Relaxed structures: ScZrRuGa

In ScZrRuGa, one Sc atom in 8 was replaced by Ti or Cd. All runs used one cell of 32 atoms, in which the atoms and the lattice relaxed.

ScZrRuGa (P4mm), relaxed in BEEF-vdW (VASP):
{"group": "P4mm", "cell": {"a": 3.291, "c": 6.685}, "sites": [["Ga", "1b", 0.5, 0.5, 0.2588], ["Ru", "1b", 0.5, 0.5, 0.7656], ["Sc", "1a", 0, 0, 0.0008], ["Zr", "1a", 0, 0, 0.5272]]}

ScZrRuGa (P4mm), relaxed in HSE06 (our DFT code):
{"group": "P4mm", "cell": {"a": 3.257, "c": 6.681}, "sites": [["Ga", "1b", 0.5, 0.5, 0.2596], ["Ru", "1b", 0.5, 0.5, 0.7653], ["Sc", "1a", 0, 0, 0.999], ["Zr", "1a", 0, 0, 0.5284]]}

Ti substituting for Sc in ScZrRuGa (P4mm), 1 in 8, relaxed in r2SCAN (our DFT code):
{"group": "I4mm", "cell": {"a": 9.198, "c": 13.328}, "sites": [["Ga", "8d", 0, 0.2427, 0.8738], ["Ga", "8d", 0, 0.2488, 0.3716], ["Ru", "8d", 0, 0.2454, 0.1123], ["Ru", "8d", 0, 0.2512, 0.6164], ["Sc", "2a", 0, 0, 0.5008], ["Sc", "4b", 0, 0.5, 0.4992], ["Sc", "8c", 0.25, 0.25, 0.9991], ["Ti", "2a", 0, 0, 0.0062], ["Zr", "2a", 0, 0, 0.2362], ["Zr", "2a", 0, 0, 0.7357], ["Zr", "4b", 0, 0.5, 0.2381], ["Zr", "8c", 0.2494, 0.2494, 0.236]]}

Ti substituting for Sc in ScZrRuGa (P4mm), 1 in 8, relaxed in PBEsol (our DFT code):
{"group": "I4mm", "cell": {"a": 9.115, "c": 13.236}, "sites": [["Ga", "8d", 0, 0.2428, 0.8737], ["Ga", "8d", 0, 0.249, 0.3715], ["Ru", "8d", 0, 0.2458, 0.1125], ["Ru", "8d", 0, 0.2511, 0.6162], ["Sc", "2a", 0, 0, 0.501], ["Sc", "4b", 0, 0.5, 0.4994], ["Sc", "8c", 0.25, 0.25, 0.9995], ["Ti", "2a", 0, 0, 0.0067], ["Zr", "2a", 0, 0, 0.236], ["Zr", "2a", 0, 0, 0.7353], ["Zr", "4b", 0, 0.5, 0.2378], ["Zr", "8c", 0.2495, 0.2495, 0.2358]]}

Ti substituting for Sc in ScZrRuGa (P4mm), 1 in 8, relaxed in BEEF-vdW (VASP):
{"group": "I4mm", "cell": {"a": 9.259, "c": 13.386}, "sites": [["Ga", "8d", 0, 0.2434, 0.8737], ["Ga", "8d", 0, 0.2491, 0.3714], ["Ru", "8d", 0, 0.2457, 0.1125], ["Ru", "8d", 0, 0.2511, 0.6164], ["Sc", "2a", 0, 0, 0.5008], ["Sc", "4b", 0, 0.5, 0.4994], ["Sc", "8c", 0.25, 0.25, 0.4992], ["Ti", "2a", 0, 0, 0.0058], ["Zr", "2a", 0, 0, 0.2361], ["Zr", "2a", 0, 0, 0.736], ["Zr", "4b", 0, 0.5, 0.238], ["Zr", "8c", 0.2495, 0.2495, 0.2362]]}

Ti substituting for Sc in ScZrRuGa (P4mm), 1 in 8, relaxed in r2SCAN+SOC (our DFT code):
{"group": "I4mm", "cell": {"a": 9.201, "c": 13.319}, "sites": [["Ga", "8d", 0, 0.2428, 0.8738], ["Ga", "8d", 0, 0.2488, 0.3716], ["Ru", "8d", 0, 0.2454, 0.1123], ["Ru", "8d", 0, 0.2512, 0.6165], ["Sc", "2a", 0, 0, 0.5008], ["Sc", "4b", 0, 0.5, 0.4992], ["Sc", "8c", 0.25, 0.25, 0.999], ["Ti", "2a", 0, 0, 0.006], ["Zr", "2a", 0, 0, 0.2361], ["Zr", "2a", 0, 0, 0.7359], ["Zr", "4b", 0, 0.5, 0.2382], ["Zr", "8c", 0.2494, 0.2494, 0.2361]]}

Ti substituting for Sc in ScZrRuGa (P4mm), 1 in 8, relaxed in HSE06 (our DFT code):
{"group": "I4mm", "cell": {"a": 9.155, "c": 13.396}, "sites": [["Ga", "8d", 0, 0.2424, 0.8735], ["Ga", "8d", 0, 0.2491, 0.3714], ["Ru", "8d", 0, 0.2449, 0.112], ["Ru", "8d", 0, 0.2511, 0.616], ["Sc", "2a", 0, 0, 0.5019], ["Sc", "4b", 0, 0.5, 0.0005], ["Sc", "8c", 0.2499, 0.2499, 0.5], ["Ti", "2a", 0, 0, 0.0083], ["Zr", "2a", 0, 0, 0.2361], ["Zr", "2a", 0, 0, 0.735], ["Zr", "4b", 0, 0.5, 0.2375], ["Zr", "8c", 0.2494, 0.2494, 0.2355]]}

Cd substituting for Sc in ScZrRuGa (P4mm), 1 in 8, relaxed in r2SCAN (our DFT code):
{"group": "I4mm", "cell": {"a": 9.258, "c": 13.276}, "sites": [["Cd", "2a", 0, 0, 0.0005], ["Ga", "8d", 0, 0.2457, 0.3701], ["Ga", "8d", 0, 0.2462, 0.8695], ["Ru", "8d", 0, 0.2504, 0.6167], ["Ru", "8d", 0, 0.256, 0.1208], ["Sc", "2a", 0, 0, 0.4997], ["Sc", "4b", 0, 0.5, 0.4987], ["Sc", "8c", 0.2461, 0.2461, 0.9991], ["Zr", "2a", 0, 0, 0.2312], ["Zr", "2a", 0, 0, 0.7354], ["Zr", "4b", 0, 0.5, 0.2383], ["Zr", "8c", 0.2492, 0.2492, 0.7363]]}

Cd substituting for Sc in ScZrRuGa (P4mm), 1 in 8, relaxed in PBEsol (our DFT code):
{"group": "I4mm", "cell": {"a": 9.169, "c": 13.2}, "sites": [["Cd", "2a", 0, 0, 0.9997], ["Ga", "8d", 0, 0.2455, 0.3703], ["Ga", "8d", 0, 0.2461, 0.8694], ["Ru", "8d", 0, 0.2505, 0.6165], ["Ru", "8d", 0, 0.256, 0.1205], ["Sc", "2a", 0, 0, 0.5003], ["Sc", "4b", 0, 0.5, 0.4992], ["Sc", "8c", 0.246, 0.246, 0.9995], ["Zr", "2a", 0, 0, 0.2309], ["Zr", "2a", 0, 0, 0.735], ["Zr", "4b", 0, 0.5, 0.2387], ["Zr", "8c", 0.2494, 0.2494, 0.736]]}

Cd substituting for Sc in ScZrRuGa (P4mm), 1 in 8, relaxed in BEEF-vdW (VASP):
{"group": "I4mm", "cell": {"a": 9.314, "c": 13.378}, "sites": [["Cd", "2a", 0, 0, 0.9996], ["Ga", "8d", 0, 0.2461, 0.3701], ["Ga", "8d", 0, 0.2478, 0.8691], ["Ru", "8d", 0, 0.2502, 0.6163], ["Ru", "8d", 0, 0.2565, 0.1209], ["Sc", "2a", 0, 0, 0.4999], ["Sc", "4b", 0, 0.5, 0.4993], ["Sc", "8c", 0.2463, 0.2463, 0.9994], ["Zr", "2a", 0, 0, 0.2317], ["Zr", "2a", 0, 0, 0.7356], ["Zr", "4b", 0, 0.5, 0.2382], ["Zr", "8c", 0.2492, 0.2492, 0.7363]]}

Cd substituting for Sc in ScZrRuGa (P4mm), 1 in 8, relaxed in r2SCAN+SOC (our DFT code):
{"group": "I4mm", "cell": {"a": 9.259, "c": 13.272}, "sites": [["Cd", "2a", 0, 0, 0.0005], ["Ga", "8d", 0, 0.2457, 0.3701], ["Ga", "8d", 0, 0.2461, 0.8695], ["Ru", "8d", 0, 0.2504, 0.6167], ["Ru", "8d", 0, 0.256, 0.1208], ["Sc", "2a", 0, 0, 0.4996], ["Sc", "4b", 0, 0.5, 0.4986], ["Sc", "8c", 0.2461, 0.2461, 0.9991], ["Zr", "2a", 0, 0, 0.2313], ["Zr", "2a", 0, 0, 0.7354], ["Zr", "4b", 0, 0.5, 0.2383], ["Zr", "8c", 0.2492, 0.2492, 0.7364]]}

Cd substituting for Sc in ScZrRuGa (P4mm), 1 in 8, relaxed in HSE06 (our DFT code):
{"group": "I4mm", "cell": {"a": 9.231, "c": 13.292}, "sites": [["Cd", "2a", 0, 0, 0.0013], ["Ga", "8d", 0, 0.2458, 0.3695], ["Ga", "8d", 0, 0.2466, 0.8691], ["Ru", "8d", 0, 0.2503, 0.6169], ["Ru", "8d", 0, 0.2559, 0.1206], ["Sc", "2a", 0, 0, 0.5005], ["Sc", "4b", 0, 0.5, 0.4994], ["Sc", "8c", 0.2464, 0.2464, 0.0001], ["Zr", "2a", 0, 0, 0.2311], ["Zr", "2a", 0, 0, 0.7351], ["Zr", "4b", 0, 0.5, 0.2373], ["Zr", "8c", 0.2491, 0.2491, 0.7361]]}
